Orthorhombic W2ReMoSn2 from first principles

W2ReMoSn2 was derived from WMoSn (I4/mmm) by replacing 50% of the Mo by Re in an ordered pattern.

Our DFT code relaxed the cell in r2SCAN, with our DFT code's soft PAW datasets, plane waves to 500 eV, Gaussian smearing of 0.1 eV. That geometry also served for the hybrid HSE06 (our DFT code). A copy was also relaxed with PBEsol (our DFT code).

Computing times, on virtual CPUs of a shared AMD EPYC server
Method | k-points | One run
r2SCAN (our DFT code) | 7×7×7 | 1.9 min on 1 CPU
r2SCAN (GPAW) | 7×7×7 | not given
PBEsol (our DFT code) | 7×7×7 | 96 s on 1 CPU
MS-PBEl (VASP) | 7×7×7 | not given
r2SCAN+rVV10 (our DFT code) | 7×7×7 | 71 s on 1 CPU
HSE06 (our DFT code) | 7×7×7 | 56 s on 16 CPUs
One run is the wall time to compute the 12-atom cell from scratch, at fixed geometry with those k-points, plus any analysis of its bands, orbitals and charges, which differs between methods.

HSE06 tends to make a metal's bands too wide and its moments too large, so a GGA is often nearer to measurement. The density of states is a broadened average over interpolated bands, and can be 20% or more from the value at the Fermi level itself.

The crystal is orthorhombic (Cmcm). Its primitive cell in extended XYZ format, in Å:
12
Lattice="-3.17 3.17 0 -3.1692 -3.1692 0 1.5846 1.5846 11.006" pbc="T T T"
Re 0 0 7.758
Re -1.585 1.585 3.248
Mo -3.17 0 7.812
Mo -1.585 -1.585 3.194
Sn 0 0 1.431
Sn -3.17 0 1.436
Sn -1.585 1.585 9.575
Sn -1.585 -1.585 9.57
W 0 0 4.686
W -3.17 0 4.694
W -1.585 1.585 6.32
W -1.585 -1.585 6.312

Property | Method and value
Formation energy (eV/atom) | r2SCAN gives 0.075, PBEsol gives 0.041
Volume per atom (Å³) | r2SCAN gives 18.43, PBEsol gives 18.19
Bulk modulus (GPa) | PBEsol gives 169
Density of states within 0.4 eV of E_F (states/eV per atom) | r2SCAN gives 0.41, HSE06 gives 0.34, PBEsol gives 0.43
Shear modulus (GPa) | PBEsol gives 88

It has no band gap in r2SCAN, and the states at the Fermi level are mainly Mo d, W d and Re d. It has none in HSE06 either. The machine-learned potential SevenNet-l3i5 disagrees on the shear modulus, giving 34 GPa.

At 0 K, PBEsol finds no imaginary vibration at the zone centre. In r2SCAN it is unstable against its elements.